Tetragonal Cd4GeS3Te2 from first principles

This crystal was modelled from Pb4SnS3Te2 (I4mm; itself made from Pb4SnS5 by substitution) by replacing Pb by Cd, then replacing Sn by Ge.

Method
VASP relaxed the cell in LDA, with PBE PAW potentials (S, Ge_d, Cd, Te), a 500 eV cutoff, Gaussian smearing of 0.1 eV. A copy was also relaxed with the machine-learned potential MACE-MPA-0.

Computing times, on virtual CPUs of a shared server
Method | k-points | One run
LDA (VASP) | 8×8×8 | 4 min on 2 CPUs
TPSS (VASP) | 8×8×8 | 6.7 min on 8 CPUs
MACE-MPA-0 | n/a | under 1 s on 1 CPU
One run is the wall time to compute the 10-atom cell from scratch, at fixed geometry with those k-points, plus any analysis of its bands, orbitals and charges, which differs between methods.

A machine-learned potential finds that this structure, once disturbed, distorts and gains at least 87 meV per atom. The density of states is a broadened average over interpolated bands, and can be 20% or more from the value at the Fermi level itself. The formation energy's elemental references include the S8 molecule.

Structure
The crystal is tetragonal (I4mm). Its primitive cell in extended XYZ format, in Å:
10
Lattice="-2.7449 0 -2.7449 -2.7449 0 2.7449 0 15.2446 -2.7449" pbc="T T T"
S -2.745 14.916 -2.745
S -2.745 9.744 -2.745
S -2.745 12.457 0
Ge -2.745 14.841 0
Te -2.745 3.028 -2.745
Te -2.745 6.659 0
Cd -2.745 2.224 0
Cd -2.745 5.853 -2.745
Cd -2.745 9.513 0
Cd -2.745 12.232 -2.745

Properties
Formation energy (eV/atom): LDA gives −0.372, MACE-MPA-0 gives −0.357
Volume per atom (Å³): LDA gives 22.97, MACE-MPA-0 gives 25.40
Density of states at E_F (states/eV per atom): LDA gives 0.13

It has no band gap in LDA, and the states at the Fermi level are mainly Te p and Cd s.

Stability
At 0 K, MACE-MPA-0 finds it unstable, with imaginary vibration at the zone centre (down to 122i cm⁻¹).